Computed properties of PbSi2N4 (Cc)

This crystal was derived from GeSi2N4 (Cc; itself made from Si3N4 by substitution) by replacing Ge by Pb.

Method
PBEsol: plane-wave DFT (GPAW), gave the structure
HSE06: hybrid DFT (VASP), at the PBEsol geometry
PET-OMAD-S: machine-learned potential, relaxed for itself

Computing times, on virtual CPUs of a shared server
Method | k-points | One run
PBEsol (GPAW) | 6×6×6 | 4.3 min on 8 CPUs
SCAN (VASP) | 6×6×6 | not given
HSE06 (VASP) | 3×3×3 | not given
PET-OMAD-S | n/a | under 1 s on 1 CPU
One run is the wall time to compute the 14-atom cell from scratch, at fixed geometry with those k-points, plus any analysis of its bands, orbitals and charges, which differs between methods.

Spin-orbit coupling is left out of the properties listed below, though the crystal holds Pb.

Structure
data_PbSi2N4
_symmetry_space_group_name_H-M 'Cc'
_symmetry_Int_Tables_number 9
_cell_length_a 6.656
_cell_length_b 10.072
_cell_length_c 5.865
_cell_angle_alpha 90
_cell_angle_beta 122.63
_cell_angle_gamma 90
loop_
_atom_site_label
_atom_site_fract_x
_atom_site_fract_y
_atom_site_fract_z
N1 0.0307 0.4896 0.0993
N2 0.0002 0.0333 0.4606
N3 0.2805 0.72 0.0057
N4 0.1817 0.715 0.4412
Si1 0.0659 0.3164 0.1417
Si2 0.2475 0.6144 0.2416
Pb1 0.1936 0.0841 0.8599

Properties
Band gap (eV): PBEsol gives 0.93, HSE06 gives 2.20
Formation energy (eV/atom): PBEsol gives −0.229, PET-OMAD-S gives −0.266
Volume per atom (Å³): PBEsol gives 11.82, PET-OMAD-S gives 11.86
Bulk modulus (GPa): PET-OMAD-S gives 191

In PBEsol the gap is indirect; the valence edge is mainly N p; the conduction edge is mainly N s and Pb s. In VASP, PBEsol gives a formation energy of −0.279 eV/atom. Local-orbital PBE in the program CP2K disagrees on the formation energy, giving −0.065 eV/atom.

Stability
At 0 K, local-orbital PBE in the program CP2K finds no imaginary vibration at the zone centre.